Computed properties of Mn3Co3Sn2 (P4mm)

The starting structure is that of Fe3Sn (Pm-3m), with Fe replaced by equal parts of Mn and Co in one ordered arrangement.

How was it computed?
VASP relaxed the cell in PBEsol, with PBE PAW potentials (Mn_pv, Co, Sn_d), a 500 eV cutoff, Gaussian smearing of 0.1 eV. A copy was also relaxed with the machine-learned potential SevenNet-l3i5.

Computing times, on virtual CPUs of a shared server
Method | k-points | One run
PBEsol (VASP) | 9×9×5 | 4.6 min on 2 CPUs
SCAN (VASP) | 9×9×5 | 13 min on 8 CPUs
SevenNet-l3i5 | n/a | under 1 s on 1 CPU
One run is the wall time to compute the 8-atom cell from scratch, at fixed geometry with those k-points, plus any analysis of its bands, orbitals and charges, which differs between methods.

The formation energy's elemental references include antiferromagnetic fcc Mn. Bulk Mn3Co3Sn2 was computed with parallel spins. At its relaxed geometry under PBEsol, the lower of two antiparallel starts ends about 25 meV per magnetic atom lower, so the moment, gap and stability given are not the ground state's. The k-mesh alone can make changes of about 3% in the density of states, so its trend here is hardly resolved.

What does the calculation predict?
Property | PBEsol | SevenNet-l3i5
Formation energy (eV/atom) | 0.096 | 0.067
Spin moment per atom (μB) | 1.35 | n/a
Volume per atom (Å³) | 13.13 | 13.51
Bulk modulus (GPa) | n/a | 36

It has no band gap in PBEsol, and the states at the Fermi level are mainly Co d and Mn d. Local-orbital PBEsol in the program CP2K has no result, as it didn't converge within the allowed steps.

What is known of its stability?
At 0 K, SevenNet-l3i5 finds no imaginary vibration in a supercell of 32 atoms. In PBEsol it is unstable against its elements.

Where are the atoms?
{"space_group": "P4mm (No. 99)", "abc_angstrom": [3.823, 3.823, 7.188], "angles": [90, 90, 90], "sites": [["Mn", "2c", 0, 0.5, 0.247], ["Mn", "1b", 0.5, 0.5, 0.5157], ["Co", "1b", 0.5, 0.5, 0.9981], ["Co", "2c", 0, 0.5, 0.7491], ["Sn", "1a", 0, 0, 0.9873], ["Sn", "1a", 0, 0, 0.5067]]}